Crystal record: Nb5Mo3 (P4/mmm)

This crystal was built from Ta5Mo3 (P4/mmm) by replacing Ta by Nb.

Method
Structure relaxed by r2SCAN in our DFT code. Relaxed separately: the hybrid HSE06 (our DFT code) and PBEsol (our DFT code).

Computing times, on virtual CPUs of a shared AMD EPYC server
Method | k-points | One run
r2SCAN (our DFT code) | 11×11×3 | 34 s on 1 CPU
PBEsol (our DFT code) | 11×11×3 | 24 s on 1 CPU
r2SCAN+SOC (our DFT code) | 11×11×3 | 54 s on 2 CPUs
HSE06 (our DFT code) | 9×9×3 | 24 s on 6 CPUs
HSEsol+SOC (our DFT code) | 9×9×3 | 2.2 min on 16 CPUs
One run is the wall time to compute the 8-atom cell from scratch, at fixed geometry with those k-points, plus any analysis of its bands, orbitals and charges, which differs between methods.

The resistivity is only the part that phonons cause in a perfect, ordered crystal, by the Boltzmann equation with harmonic phonons and no thermal expansion. In tests, half of 74 compounds measured 1.1 to 2 times r2SCAN's value, or 1.2 to 2.1 times PBEsol's, in part from their defects. A quarter measured more, carbides often several times as much, and a few about a third less than was computed. The mean over directions is the inverse of the mean conductivity, and is near a polycrystal's value. HSE06 tends to make a metal's bands too wide and its moments too large, so a GGA is often nearer to measurement.

Properties
Property | Method and value
Formation energy (eV/atom) | r2SCAN gives −0.115, HSE06 gives −0.121, PBEsol gives −0.110
Volume per atom (Å³) | r2SCAN gives 17.00, HSE06 gives 16.74, PBEsol gives 16.59
Resistivity from phonons at 300 K (mean over directions), in μΩ cm | r2SCAN gives 7.47, PBEsol gives 6.56
Bulk modulus (GPa) | HSE06 gives 215, PBEsol gives 218

It has no band gap in r2SCAN, and the states at the Fermi level are mainly Nb d and Mo d. It has none in HSE06 or HSEsol+SOC either. Local-orbital vdW-DF2 in the program SIESTA disagrees on the volume per atom, giving 18.22 Å³.

Stability
At 0 K, r2SCAN finds no imaginary vibration in a supercell of 256 atoms.

Structure
{"space_group": "P4/mmm (No. 123)", "abc_angstrom": [3.232, 3.232, 13.019], "angles": [90, 90, 90], "sites": [["Mo", "1b", 0, 0, 0.5], ["Mo", "2h", 0.5, 0.5, 0.1245], ["Nb", "1a", 0, 0, 0], ["Nb", "2g", 0, 0, 0.2441], ["Nb", "2h", 0.5, 0.5, 0.3788]]}